Computed properties of V2FeRu (Pmmm)

This crystal was derived from VRu (Pm-3m) by making a 3 + 3 superlattice of Ru and Fe (110) planes.

Structure relaxed by PBEsol in the program VASP. Also run on that structure: TM (VASP). Relaxed separately: the machine-learned potential PET-OMat-S.

Computing times, on virtual CPUs of a shared AMD EPYC server
Method | k-points | One run
PBEsol (VASP) | 11×7×3 | 4.3 min on 16 CPUs
r2SCAN (VASP) | 11×7×3 | 69 min on 8 CPUs
TM (VASP) | 11×7×3 | 69 min on 8 CPUs
PET-OMat-S | n/a | under 1 s on 1 CPU
One run is the wall time to compute the 12-atom cell from scratch, at fixed geometry with those k-points, plus any analysis of its bands, orbitals and charges, which differs between methods.

TM is Tao and Mo's meta-GGA, which comes from an expansion of the density matrix. The density of states is a broadened average over interpolated bands, and can be 20% or more from the value at the Fermi level itself. The spins were started parallel, and another order may lie lower.

The crystal is orthorhombic (Pmmm). Its primitive cell in fractional coordinates:
a, b, c = 2.926, 4.132, 12.258 Å; α, β, γ = 90°, 90°, 90°
V 0 0 0.0116
V 0 0 0.3217
V 0 0 0.6667
V 0 0.5 0.1667
V 0 0.5 0.4877
V 0 0.5 0.8456
Fe 0.5 0.5 0.004
Fe 0.5 0.5 0.3293
Fe 0.5 0 0.1667
Ru 0.5 0.5 0.6667
Ru 0.5 0 0.4953
Ru 0.5 0 0.838

Property | Method and value
Formation energy (eV/atom) | PBEsol gives −0.190, PET-OMat-S gives −0.171
Spin moment per atom (μB) | PBEsol gives 0.28, TM gives 0.32
Volume per atom (Å³) | PBEsol gives 12.35, PET-OMat-S gives 12.82
Bulk modulus (GPa) | PET-OMat-S gives 218
Density of states within 0.4 eV of E_F (states/eV per atom) | PBEsol gives 1.31, TM gives 1.18

It has no band gap in PBEsol, and the states at the Fermi level are mainly V d and Fe d.

At 0 K, PET-OMat-S finds no imaginary vibration in a supercell of 48 atoms.